Ta2NbC2N (Cm)

This crystal was modelled from Ta2NbN3 (Amm2; itself made from TaN by substitution) by replacing 66.7% of the N by C in an ordered pattern.

How was it computed?
Our DFT code relaxed the cell in r2SCAN, with our DFT code's soft PAW datasets, plane waves to 500 eV, Gaussian smearing of 0.1 eV. A copy was also relaxed with the hybrid HSE06 (our DFT code) and PBEsol (our DFT code).

Computing times, on virtual CPUs of a shared Intel Xeon server
Method | k-points | One run
r2SCAN (our DFT code) | 8×8×4 | 3.3 min on 1 CPU
PBEsol (our DFT code) | 8×8×4 | 1.8 min on 1 CPU
OFR2 (VASP) | 8×8×4 | not given
r2SCAN+rVV10 (VASP) | 8×8×4 | not given
HSE06 (our DFT code) | 8×8×4 | 2.1 min on 6 CPUs
HISS (our DFT code) | 8×8×4 | 3.3 min on 6 CPUs
One run is the wall time to compute the 12-atom cell from scratch, at fixed geometry with those k-points, plus any analysis of its bands, orbitals and charges, which differs between methods.

The formation energy's elemental references include diamond-cubic C. HSE06 tends to make a metal's bands too wide and its moments too large, so a GGA is often nearer to measurement. The density of states is a broadened average over interpolated bands, and can be 20% or more from the value at the Fermi level itself.

Where are the atoms?
data_Ta2NbC2N
_symmetry_space_group_name_H-M 'Cm'
_symmetry_Int_Tables_number 8
_cell_length_a 6.028
_cell_length_b 5.731
_cell_length_c 7.968
_cell_angle_alpha 90
_cell_angle_beta 100.94
_cell_angle_gamma 90
loop_
_atom_site_label
_atom_site_fract_x
_atom_site_fract_y
_atom_site_fract_z
C1 0.2257 0 0.8905
C2 0.719 0 0.8903
C3 0.8902 0 0.5511
N1 0.3852 0 0.5517
N2 0.0554 0 0.2272
C4 0.5572 0 0.2229
Nb1 0.1671 0.25 0.6663
Ta1 0.4998 0.2489 0.9993
Ta2 0.3334 0.2513 0.3342

What is known of its stability?
At 0 K, r2SCAN finds no imaginary vibration at the zone centre. Its r2SCAN energy of mixing from Ta2NbN3 and Ta2NbC3 in the Amm2 structure is −19 meV/atom.

What does the calculation predict?
Formation energy (eV/atom): r2SCAN gives −0.654, HSE06 gives −0.610, PBEsol gives −0.629
Volume per atom (Å³): r2SCAN gives 11.26, HSE06 gives 11.13, PBEsol gives 11.07
Bulk modulus (GPa): PBEsol gives 317
Density of states within 0.4 eV of E_F (states/eV per atom): r2SCAN gives 0.58, HSE06 gives 0.47, PBEsol gives 0.59

It has no band gap in r2SCAN, and the states at the Fermi level are mainly Ta d and Nb d. It has none in HSE06 or HISS either.